Relaxed structures: HfZr2SiO8

Hydrostatic pressure was applied to HfZr2SiO8. The atoms and the lattice relaxed at each pressure.

HfZr2SiO8 (I-4), at 5 GPa, relaxed in PBE (VASP):
{"group": "I-4", "cell": {"a": 4.952, "c": 10.413}, "sites": [["Hf", "2a", 0, 0, 0], ["O", "8g", 0.1898, 0.6924, 0.0891], ["O", "8g", 0.2013, 0.7033, 0.8352], ["Si", "2d", 0, 0.5, 0.75], ["Zr", "2b", 0, 0, 0.5], ["Zr", "2c", 0, 0.5, 0.25]]}

HfZr2SiO8 (I-4), at 10 GPa, relaxed in PBE (VASP):
{"group": "I-4", "cell": {"a": 4.922, "c": 10.321}, "sites": [["Hf", "2a", 0, 0, 0], ["O", "8g", 0.1908, 0.6931, 0.0901], ["O", "8g", 0.2011, 0.7036, 0.8362], ["Si", "2d", 0, 0.5, 0.75], ["Zr", "2b", 0, 0, 0.5], ["Zr", "2c", 0, 0.5, 0.25]]}

HfZr2SiO8 (I-4), at 15 GPa, relaxed in PBE (VASP):
{"group": "I-4", "cell": {"a": 4.895, "c": 10.24}, "sites": [["Hf", "2a", 0, 0, 0], ["O", "8g", 0.1917, 0.6939, 0.0909], ["O", "8g", 0.2011, 0.7039, 0.8371], ["Si", "2d", 0, 0.5, 0.75], ["Zr", "2b", 0, 0, 0.5], ["Zr", "2c", 0, 0.5, 0.25]]}

HfZr2SiO8 (I-4), at 20 GPa, relaxed in PBE (VASP):
{"group": "I-4", "cell": {"a": 4.869, "c": 10.167}, "sites": [["Hf", "2a", 0, 0, 0], ["O", "8g", 0.1927, 0.6948, 0.0917], ["O", "8g", 0.2011, 0.7041, 0.8378], ["Si", "2d", 0, 0.5, 0.75], ["Zr", "2b", 0, 0, 0.5], ["Zr", "2c", 0, 0.5, 0.25]]}
